Relaxed structures: La3AlN

In La3AlN, one N atom in 7 was replaced by O, S or As. All runs used one cell of 35 atoms, in which the atoms and the lattice relaxed.

La3AlN (R-3m), relaxed in r2SCAN:
{"group": "R-3m", "cell": {"a": 7.214, "c": 8.827}, "sites": [["Al", "3a", 0, 0, 0], ["La", "9e", 0, 0.5, 0], ["N", "3b", 0, 0, 0.5]]}

La3AlN (R-3m), relaxed in PBEsol:
{"group": "R-3m", "cell": {"a": 7.111, "c": 8.701}, "sites": [["Al", "3a", 0, 0, 0], ["La", "9e", 0, 0.5, 0], ["N", "3b", 0, 0, 0.5]]}

La3AlN (R-3m), relaxed in HSE06:
{"group": "R-3m", "cell": {"a": 7.206, "c": 8.821}, "sites": [["Al", "3a", 0, 0, 0], ["La", "9e", 0, 0.5, 0], ["N", "3b", 0, 0, 0.5]]}

O substituting for N in La3AlN (R-3m), 1 in 7, relaxed in r2SCAN:
{"group": "R-3", "cell": {"a": 19.053, "c": 8.813}, "sites": [["Al", "3a", 0, 0, 0], ["Al", "18f", 0.0475, 0.2376, 0.6664], ["La", "9e", 0, 0.5, 0], ["La", "18f", 0.0233, 0.6187, 0.3319], ["La", "18f", 0.0238, 0.1203, 0.3318], ["La", "18f", 0.0716, 0.8573, 0.9997], ["N", "18f", 0.0467, 0.2364, 0.1696], ["O", "3b", 0, 0, 0.5]]}

O substituting for N in La3AlN (R-3m), 1 in 7, relaxed in PBEsol:
{"group": "R-3", "cell": {"a": 18.782, "c": 8.686}, "sites": [["Al", "3a", 0, 0, 0], ["Al", "18f", 0.0475, 0.2376, 0.6664], ["La", "9e", 0, 0.5, 0], ["La", "18f", 0.0232, 0.6187, 0.3319], ["La", "18f", 0.0238, 0.1201, 0.3321], ["La", "18f", 0.0716, 0.8573, 0.9998], ["N", "18f", 0.0467, 0.2365, 0.1695], ["O", "3b", 0, 0, 0.5]]}

O substituting for N in La3AlN (R-3m), 1 in 7, relaxed in HSE06:
{"group": "R-3", "cell": {"a": 19.03, "c": 8.804}, "sites": [["Al", "3a", 0, 0, 0], ["Al", "18f", 0.0475, 0.2376, 0.6665], ["La", "9e", 0, 0.5, 0], ["La", "18f", 0.0233, 0.6187, 0.3318], ["La", "18f", 0.0239, 0.1205, 0.3316], ["La", "18f", 0.0716, 0.8573, 0.9997], ["N", "18f", 0.0467, 0.2363, 0.1697], ["O", "3b", 0, 0, 0.5]]}

S substituting for N in La3AlN (R-3m), 1 in 7, relaxed in r2SCAN:
{"group": "R-3", "cell": {"a": 19.287, "c": 8.923}, "sites": [["Al", "3a", 0, 0, 0], ["Al", "18f", 0.0477, 0.2381, 0.6665], ["La", "9e", 0, 0.5, 0], ["La", "18f", 0.0225, 0.6193, 0.334], ["La", "18f", 0.0252, 0.1276, 0.3201], ["La", "18f", 0.0721, 0.8556, 0.9999], ["N", "18f", 0.0489, 0.2415, 0.1612], ["S", "3b", 0, 0, 0.5]]}

S substituting for N in La3AlN (R-3m), 1 in 7, relaxed in PBEsol:
{"group": "R-3", "cell": {"a": 19.011, "c": 8.793}, "sites": [["Al", "3a", 0, 0, 0], ["Al", "18f", 0.0476, 0.2379, 0.6661], ["La", "9e", 0, 0.5, 0], ["La", "18f", 0.0229, 0.6196, 0.3349], ["La", "18f", 0.0252, 0.1273, 0.3202], ["La", "18f", 0.072, 0.8556, 0.0001], ["N", "18f", 0.0491, 0.2419, 0.1604], ["S", "3b", 0, 0, 0.5]]}

S substituting for N in La3AlN (R-3m), 1 in 7, relaxed in HSE06:
{"group": "R-3", "cell": {"a": 19.259, "c": 8.911}, "sites": [["Al", "3a", 0, 0, 0], ["Al", "18f", 0.0477, 0.2381, 0.6665], ["La", "9e", 0, 0.5, 0], ["La", "18f", 0.0225, 0.6193, 0.3339], ["La", "18f", 0.0252, 0.1273, 0.3207], ["La", "18f", 0.0721, 0.8557, 0.9999], ["N", "18f", 0.0488, 0.2413, 0.1616], ["S", "3b", 0, 0, 0.5]]}

As substituting for N in La3AlN (R-3m), 1 in 7, relaxed in r2SCAN:
{"group": "R-3", "cell": {"a": 19.387, "c": 8.969}, "sites": [["Al", "3a", 0, 0, 0], ["Al", "18f", 0.0477, 0.2389, 0.667], ["As", "3b", 0, 0, 0.5], ["La", "9e", 0, 0.5, 0], ["La", "18f", 0.0223, 0.6195, 0.3348], ["La", "18f", 0.0248, 0.1291, 0.3166], ["La", "18f", 0.0722, 0.8548, 0.0006], ["N", "18f", 0.0499, 0.2432, 0.1582]]}

As substituting for N in La3AlN (R-3m), 1 in 7, relaxed in PBEsol:
{"group": "R-3", "cell": {"a": 19.107, "c": 8.84}, "sites": [["Al", "3a", 0, 0, 0], ["Al", "18f", 0.0476, 0.2384, 0.6665], ["As", "3b", 0, 0, 0.5], ["La", "9e", 0, 0.5, 0], ["La", "18f", 0.0228, 0.6199, 0.3359], ["La", "18f", 0.0246, 0.1292, 0.316], ["La", "18f", 0.0719, 0.8547, 0.001], ["N", "18f", 0.0502, 0.2438, 0.1573]]}

As substituting for N in La3AlN (R-3m), 1 in 7, relaxed in HSE06:
{"group": "R-3", "cell": {"a": 19.364, "c": 8.96}, "sites": [["Al", "3a", 0, 0, 0], ["Al", "18f", 0.0478, 0.2388, 0.6671], ["As", "3b", 0, 0, 0.5], ["La", "9e", 0, 0.5, 0], ["La", "18f", 0.0222, 0.6194, 0.3347], ["La", "18f", 0.025, 0.129, 0.3172], ["La", "18f", 0.0722, 0.8549, 0.0004], ["N", "18f", 0.0497, 0.243, 0.1587]]}
